Magnetic moments of Cd2Co12Si7 (P-6)

The starting structure is that of Li2Co12P7 (P-6), with Li replaced by Cd, and P replaced by Si.

Method
VASP relaxed the atoms and the lattice in PBE, with PBE PAW potentials (Si, Co, Cd), a 520 eV cutoff, Gaussian smearing of 0.1 eV and 4×4×7 k-points along the computed cell's own vectors. The spins are collinear and spin–orbit coupling is left out, so no moment has an orbital part. An atom's moment is the part within a sphere round it, so the atoms' moments needn't add up to the cell's. In a test, such moments on V to Ni lay typically 0.2 to 0.4 μB from measured ordered moments. In a test, a search of spin orders like the one below ended with antiparallel spins for three in four known antiferromagnets, and with parallel ones for seven in eight ferromagnets.

Computing times, on virtual CPUs of a shared Intel Xeon server
Method | k-points | Work | Runs | Total CPU time
PBE (VASP) | 4×4×7 | 1 cell of 21 atoms, relaxed | 3 | 2.6 h
A total includes any relaxation, mostly from another method's geometry, and further runs for band edges, spin states, other properties or references, whose cells and meshes can differ.

The PBE formation energy is against the pure elements, each relaxed by the same method, and has no fitted corrections. In a test on known compounds, such values lay typically 0.05 eV per atom from measured enthalpies, and over 0.18 in one case of ten. It doesn't show whether the crystal is stable against other compounds.

Structure
The crystal is hexagonal (P-6). Its 21-atom cell in JSON:
{"lattice_angstrom": [[9.0801, 0.0, 0.0], [-4.54, 7.8636, 0.0], [0.0, 0.0, 3.6114]], "species": ["Si", "Si", "Si", "Si", "Si", "Si", "Si", "Co", "Co", "Co", "Co", "Co", "Co", "Co", "Co", "Co", "Co", "Co", "Co", "Cd", "Cd"], "fractional": [[0.559, 0.9423, 0.0], [0.3833, 0.441, 0.0], [0.0577, 0.6167, 0.0], [0.9648, 0.2321, 0.5], [0.2673, 0.0352, 0.5], [0.7679, 0.7327, 0.5], [0.6667, 0.3333, 0.0], [0.2888, 0.8884, 0.0], [0.5996, 0.7112, 0.0], [0.1116, 0.4004, 0.0], [0.8009, 0.1885, 0.0], [0.3876, 0.1991, 0.0], [0.8115, 0.6124, 0.0], [0.7235, 0.957, 0.5], [0.2335, 0.2765, 0.5], [0.043, 0.7665, 0.5], [0.5574, 0.1273, 0.5], [0.57, 0.4426, 0.5], [0.8727, 0.43, 0.5], [0.0, 0.0, 0.0], [0.3333, 0.6667, 0.5]]}

Spin moments in μB, in the same order of atoms:
PBE: −0.01 −0.01 −0.01 −0.02 −0.02 −0.02 −0.02 0.32 0.32 0.32 0.34 0.34 0.34 0.13 0.13 0.13 0.72 0.72 0.72 −0.01 0.00

Results
Property | Method and value
Net spin moment of the 21-atom cell | PBE gives 4.24 μB
Formation energy | PBE gives −0.314 eV/atom
Volume | PBE gives 12.28 Å³ per atom

In PBE the state given has parallel spins, and no gap or one of under 0.1 eV. Its spins started with sizes of 2.5 μB on Co. The crystal was first relaxed from a start with parallel spins, and one other pattern of signs was then tried at that geometry. The first state is the one given. The other had antiparallel spins that cancel, and lay 10 meV per atom of Co above it. An order that wasn't tried may lie lower. The relaxation kept the symmetry of the atoms and their starting spins. Any distortions of under 0.02 Å were then averaged out.